Relaxed structures: Sc4BBrCl4

One point defect at a time was put into Sc4BBrCl4: Cl vacancy (4-fold site); B-on-Cl antisite (4-fold site); Sc vacancy (next to 1 B and 5 Cl). The perfect cell has 30 atoms. Its lattice was held, and the atoms relaxed.

A neutral Cl vacancy (4-fold site) in Sc4BBrCl4 (C2/m), 30-atom cell, relaxed in r2SCAN:
29
Lattice="1.7937 -3.61 -7.3994 8.0468 5.4151 -0.0298 8.0468 -5.4151 -0.0298" pbc="T T T"
Sc 12.045 -5.412 -6.866
Sc 12.047 -1.808 -6.865
Sc 4.086 -3.609 -6.838
Cl 14.869 -1.795 -6.318
Cl 6.822 -0.012 -6.291
Sc 9.503 -7.224 -5.912
Sc 9.412 -3.609 -5.915
Sc 9.504 0.004 -5.912
Cl 11.932 -3.61 -5.057
Cl 11.988 0.006 -5.052
Cl 3.939 -1.811 -5.023
Br 8.906 -1.807 -3.75
Br 8.913 -5.411 -3.745
Br 8.958 1.802 -3.732
Cl 5.941 0.002 -2.462
Cl 5.93 -3.593 -2.382
Cl 13.98 -1.824 -2.416
Sc 8.406 -3.604 -1.549
Sc 8.386 -0.001 -1.547
Sc 8.409 3.605 -1.549
Cl 11.083 -3.591 -1.179
Cl 11.067 -0.001 -1.174
Cl 3.038 -1.822 -1.147
Sc 5.781 -1.718 -0.565
Sc 13.909 0 -0.624
Sc 5.783 1.718 -0.565
B 8.047 -1.811 -0.03
B 0.034 0 -0.002
B 8.049 1.812 -0.03

A neutral Cl vacancy (4-fold site) in Sc4BBrCl4 (C2/m), 30-atom cell, relaxed in PBEsol:
29
Lattice="1.7493 -3.5578 -7.3331 7.9192 5.3367 -0.0123 7.9192 -5.3367 -0.0123" pbc="T T T"
B 9.663 -5.34 -7.343
B 9.665 -1.775 -7.342
Sc 11.866 -5.338 -6.791
Sc 4.02 -3.557 -6.77
Sc 11.867 -1.778 -6.79
Cl 14.611 -1.769 -6.209
Cl 6.692 -0.01 -6.199
Sc 9.33 -7.117 -5.83
Sc 9.262 -3.557 -5.827
Sc 9.331 0.001 -5.83
Cl 11.731 -3.558 -4.993
Cl 3.863 -1.786 -4.97
Cl 11.784 0.007 -4.982
Br 8.76 -5.332 -3.694
Br 8.751 -1.781 -3.698
Br 8.803 1.776 -3.679
Cl 5.835 -3.543 -2.352
Cl 13.756 -1.796 -2.366
Cl 5.835 0.002 -2.416
Sc 8.281 -3.555 -1.525
Sc 8.256 -0.001 -1.526
Sc 8.283 3.556 -1.526
Cl 10.911 -3.545 -1.164
Cl 2.993 -1.791 -1.15
Cl 10.896 -0.001 -1.163
Sc 5.673 -1.721 -0.556
Sc 13.664 0 -0.58
Sc 5.675 1.721 -0.555
B 0.033 0 0

A neutral B-on-Cl antisite (4-fold site) in Sc4BBrCl4 (C2/m), 30-atom cell, relaxed in r2SCAN:
30
Lattice="1.7937 -3.61 -7.3994 8.0468 5.4151 -0.0298 8.0468 -5.4151 -0.0298" pbc="T T T"
B 9.85 -5.456 -7.417
B 9.85 -1.764 -7.419
Sc 12.012 -5.376 -6.823
Sc 4.652 -3.61 -6.753
Sc 12.009 -1.845 -6.821
B 6.949 -3.61 -6.593
Cl 14.866 -1.875 -6.322
Cl 6.815 0.069 -6.302
Sc 9.504 -7.237 -5.887
Sc 9.201 -3.61 -5.868
Sc 9.499 0.015 -5.888
Cl 11.97 -0.01 -5.051
Cl 11.866 -3.609 -5.02
Cl 3.925 -1.797 -5.023
Br 8.992 -5.436 -3.676
Br 8.936 -1.775 -3.694
Br 8.979 1.799 -3.723
Cl 5.971 0.004 -2.529
Cl 5.947 -3.614 -2.387
Cl 13.996 -1.802 -2.421
Sc 8.404 -3.596 -1.558
Sc 8.405 3.6 -1.552
Sc 8.344 -0.004 -1.529
Cl 11.036 -3.525 -1.207
Cl 2.99 -1.892 -1.174
Cl 11.017 0.002 -1.157
Sc 5.635 -1.679 -0.556
Sc 13.918 0.002 -0.632
Sc 5.635 1.677 -0.56
B 16.081 0.001 -0.074

A neutral B-on-Cl antisite (4-fold site) in Sc4BBrCl4 (C2/m), 30-atom cell, relaxed in PBEsol:
30
Lattice="1.7493 -3.5578 -7.3331 7.9192 5.3367 -0.0123 7.9192 -5.3367 -0.0123" pbc="T T T"
B 9.676 -5.368 -7.332
B 9.675 -1.747 -7.334
Sc 11.837 -5.306 -6.75
Sc 4.448 -3.558 -6.73
Sc 11.835 -1.81 -6.748
B 6.795 -3.559 -6.499
Cl 14.61 -1.845 -6.212
Cl 6.688 0.067 -6.209
Sc 9.34 -7.125 -5.802
Sc 9.059 -3.558 -5.79
Sc 9.336 0.009 -5.805
Cl 11.656 -3.557 -4.961
Cl 3.854 -1.771 -4.969
Cl 11.771 -0.011 -4.978
Br 8.825 1.77 -3.671
Br 8.838 -5.355 -3.629
Br 8.774 -1.75 -3.647
Cl 5.856 0.005 -2.48
Cl 13.778 -1.776 -2.363
Cl 5.858 -3.563 -2.349
Sc 8.285 -3.539 -1.532
Sc 8.213 -0.003 -1.512
Sc 8.287 3.543 -1.526
Cl 10.871 -3.473 -1.201
Cl 2.953 -1.866 -1.186
Cl 10.856 0.001 -1.143
Sc 13.693 0.003 -0.581
Sc 5.537 -1.673 -0.539
Sc 5.536 1.671 -0.54
B 0.03 0.001 -0.002

A neutral Sc vacancy (next to 1 B and 5 Cl) in Sc4BBrCl4 (C2/m), 30-atom cell, relaxed in r2SCAN:
29
Lattice="1.7937 -3.61 -7.3994 8.0468 5.4151 -0.0298 8.0468 -5.4151 -0.0298" pbc="T T T"
B 9.861 -5.465 -7.428
Sc 12.089 -5.486 -6.84
Sc 12.091 -1.736 -6.834
Cl 14.879 -1.796 -6.315
Cl 6.829 -0.008 -6.293
Cl 6.889 -3.61 -6.246
Sc 9.546 -7.289 -5.898
Sc 9.478 -3.605 -5.931
Sc 9.54 0.06 -5.894
Cl 11.952 -3.612 -5.076
Cl 3.852 -1.735 -5.01
Cl 11.891 -0.079 -5.023
Br 8.942 -5.414 -3.728
Br 8.898 -1.803 -3.733
Br 8.933 1.804 -3.724
Cl 5.951 -3.576 -2.394
Cl 14.011 -1.84 -2.428
Cl 5.948 0.003 -2.446
Sc 8.45 -3.663 -1.546
Sc 8.399 -0.006 -1.537
Sc 8.461 3.674 -1.536
Cl 11.079 -3.525 -1.207
Cl 3.033 -1.884 -1.161
Cl 11.045 0.001 -1.156
Sc 13.801 0.001 -0.672
Sc 5.81 -1.743 -0.584
Sc 5.814 1.743 -0.586
B 15.888 0 -0.117
B 8.07 1.855 -0.029

A neutral Sc vacancy (next to 1 B and 5 Cl) in Sc4BBrCl4 (C2/m), 30-atom cell, relaxed in PBEsol:
29
Lattice="1.7493 -3.5578 -7.3331 7.9192 5.3367 -0.0123 7.9192 -5.3367 -0.0123" pbc="T T T"
Sc 11.908 -5.412 -6.765
Sc 11.91 -1.704 -6.758
Cl 6.755 -3.557 -6.174
Cl 14.622 -1.776 -6.201
Cl 6.7 -0.003 -6.195
Sc 9.369 -7.171 -5.818
Sc 9.31 -3.554 -5.841
Sc 9.363 0.049 -5.815
Cl 11.753 -3.56 -5.016
Cl 3.783 -1.716 -4.96
Cl 11.695 -0.071 -4.957
Br 8.786 -5.336 -3.685
Br 8.746 -1.778 -3.684
Br 8.787 1.778 -3.668
Cl 5.854 -3.531 -2.366
Cl 13.785 -1.807 -2.383
Cl 5.851 0.001 -2.398
Sc 8.315 -3.601 -1.527
Sc 8.273 -0.005 -1.525
Sc 8.325 3.61 -1.519
Cl 10.914 -3.489 -1.191
Cl 2.996 -1.842 -1.163
Cl 10.878 0.001 -1.138
Sc 5.69 -1.736 -0.561
Sc 13.567 0.001 -0.625
Sc 5.694 1.736 -0.564
B 15.652 0 -0.077
B 7.937 -1.814 -0.013
B 7.939 1.814 -0.013
